Relaxed structures: VIr

Biaxial strain was applied to VIr in the (100) plane. Positive strain is tensile. The atoms and the rest of the lattice relaxed, so that the only stress is the imposed one.

VIr (P4/mmm), relaxed in AM05 (VASP):
{"group": "P4/mmm", "cell": {"a": 2.714, "c": 3.639}, "sites": [["Ir", "1d", 0.5, 0.5, 0.5], ["V", "1a", 0, 0, 0]]}

VIr (P4/mmm), relaxed in OFR2 (VASP):
{"group": "P4/mmm", "cell": {"a": 2.729, "c": 3.634}, "sites": [["Ir", "1d", 0.5, 0.5, 0.5], ["V", "1a", 0, 0, 0]]}

VIr (P4/mmm), -0.5% biaxial strain in the (100) plane, relaxed in r2SCAN (our DFT code):
{"group": "Pmmm", "cell": {"a": 2.724, "b": 2.747, "c": 3.622}, "sites": [["Ir", "1h", 0.5, 0.5, 0.5], ["V", "1a", 0, 0, 0]]}

VIr (P4/mmm), -0.5% biaxial strain in the (100) plane, relaxed in PBEsol (our DFT code):
{"group": "Pmmm", "cell": {"a": 2.704, "b": 2.727, "c": 3.622}, "sites": [["Ir", "1h", 0.5, 0.5, 0.5], ["V", "1a", 0, 0, 0]]}

VIr (P4/mmm), -0.5% biaxial strain in the (100) plane, relaxed in OFR2 (VASP):
{"group": "Pmmm", "cell": {"a": 2.715, "b": 2.738, "c": 3.616}, "sites": [["Ir", "1h", 0.5, 0.5, 0.5], ["V", "1a", 0, 0, 0]]}

VIr (P4/mmm), -0.5% biaxial strain in the (100) plane, relaxed in revTPSS (VASP):
{"group": "Pmmm", "cell": {"a": 2.71, "b": 2.733, "c": 3.624}, "sites": [["Ir", "1h", 0.5, 0.5, 0.5], ["V", "1a", 0, 0, 0]]}

VIr (P4/mmm), -0.5% biaxial strain in the (100) plane, relaxed in HSE06 (our DFT code):
{"group": "Pmmm", "cell": {"a": 2.709, "b": 2.734, "c": 3.608}, "sites": [["Ir", "1h", 0.5, 0.5, 0.5], ["V", "1a", 0, 0, 0]]}

VIr (P4/mmm), +0.5% biaxial strain in the (100) plane, relaxed in r2SCAN (our DFT code):
{"group": "Pmmm", "cell": {"a": 2.729, "b": 2.751, "c": 3.658}, "sites": [["Ir", "1h", 0.5, 0.5, 0.5], ["V", "1a", 0, 0, 0]]}

VIr (P4/mmm), +0.5% biaxial strain in the (100) plane, relaxed in PBEsol (our DFT code):
{"group": "Pmmm", "cell": {"a": 2.709, "b": 2.732, "c": 3.658}, "sites": [["Ir", "1h", 0.5, 0.5, 0.5], ["V", "1a", 0, 0, 0]]}

VIr (P4/mmm), +0.5% biaxial strain in the (100) plane, relaxed in OFR2 (VASP):
{"group": "Pmmm", "cell": {"a": 2.72, "b": 2.743, "c": 3.652}, "sites": [["Ir", "1h", 0.5, 0.5, 0.5], ["V", "1a", 0, 0, 0]]}

VIr (P4/mmm), +0.5% biaxial strain in the (100) plane, relaxed in revTPSS (VASP):
{"group": "Pmmm", "cell": {"a": 2.715, "b": 2.737, "c": 3.66}, "sites": [["Ir", "1h", 0.5, 0.5, 0.5], ["V", "1a", 0, 0, 0]]}

VIr (P4/mmm), +0.5% biaxial strain in the (100) plane, relaxed in HSE06 (our DFT code):
{"group": "Pmmm", "cell": {"a": 2.713, "b": 2.736, "c": 3.644}, "sites": [["Ir", "1h", 0.5, 0.5, 0.5], ["V", "1a", 0, 0, 0]]}

VIr (P4/mmm), +1% biaxial strain in the (100) plane, relaxed in r2SCAN (our DFT code):
{"group": "Pmmm", "cell": {"a": 2.72, "b": 2.765, "c": 3.676}, "sites": [["Ir", "1h", 0.5, 0.5, 0.5], ["V", "1a", 0, 0, 0]]}

VIr (P4/mmm), +1% biaxial strain in the (100) plane, relaxed in PBEsol (our DFT code):
{"group": "Pmmm", "cell": {"a": 2.701, "b": 2.745, "c": 3.676}, "sites": [["Ir", "1h", 0.5, 0.5, 0.5], ["V", "1a", 0, 0, 0]]}

VIr (P4/mmm), +1% biaxial strain in the (100) plane, relaxed in AM05 (VASP):
{"group": "Pmmm", "cell": {"a": 2.698, "b": 2.742, "c": 3.675}, "sites": [["Ir", "1h", 0.5, 0.5, 0.5], ["V", "1a", 0, 0, 0]]}

VIr (P4/mmm), +1% biaxial strain in the (100) plane, relaxed in OFR2 (VASP):
{"group": "Pmmm", "cell": {"a": 2.711, "b": 2.756, "c": 3.671}, "sites": [["Ir", "1h", 0.5, 0.5, 0.5], ["V", "1a", 0, 0, 0]]}

VIr (P4/mmm), +1% biaxial strain in the (100) plane, relaxed in revTPSS (VASP):
{"group": "Pmmm", "cell": {"a": 2.707, "b": 2.751, "c": 3.679}, "sites": [["Ir", "1h", 0.5, 0.5, 0.5], ["V", "1a", 0, 0, 0]]}

VIr (P4/mmm), +1% biaxial strain in the (100) plane, relaxed in HSE06 (our DFT code):
{"group": "Pmmm", "cell": {"a": 2.704, "b": 2.75, "c": 3.662}, "sites": [["Ir", "1h", 0.5, 0.5, 0.5], ["V", "1a", 0, 0, 0]]}

VIr (P4/mmm), +1% biaxial strain in the (100) plane, other dimensions held, relaxed in r2SCAN (our DFT code):
{"group": "Pmmm", "cell": {"a": 2.738, "b": 2.765, "c": 3.676}, "sites": [["Ir", "1h", 0.5, 0.5, 0.5], ["V", "1a", 0, 0, 0]]}

VIr (P4/mmm), +1% biaxial strain in the (100) plane, other dimensions held, relaxed in PBEsol (our DFT code):
{"group": "Pmmm", "cell": {"a": 2.718, "b": 2.745, "c": 3.676}, "sites": [["Ir", "1h", 0.5, 0.5, 0.5], ["V", "1a", 0, 0, 0]]}

VIr (P4/mmm), +1% biaxial strain in the (100) plane, other dimensions held, relaxed in OFR2 (VASP):
{"group": "Pmmm", "cell": {"a": 2.729, "b": 2.756, "c": 3.671}, "sites": [["Ir", "1h", 0.5, 0.5, 0.5], ["V", "1a", 0, 0, 0]]}

VIr (P4/mmm), +1% biaxial strain in the (100) plane, other dimensions held, relaxed in revTPSS (VASP):
{"group": "Pmmm", "cell": {"a": 2.724, "b": 2.751, "c": 3.679}, "sites": [["Ir", "1h", 0.5, 0.5, 0.5], ["V", "1a", 0, 0, 0]]}

VIr (P4/mmm), +1% biaxial strain in the (100) plane, other dimensions held, relaxed in HSE06 (our DFT code):
{"group": "Pmmm", "cell": {"a": 2.723, "b": 2.75, "c": 3.662}, "sites": [["Ir", "1h", 0.5, 0.5, 0.5], ["V", "1a", 0, 0, 0]]}
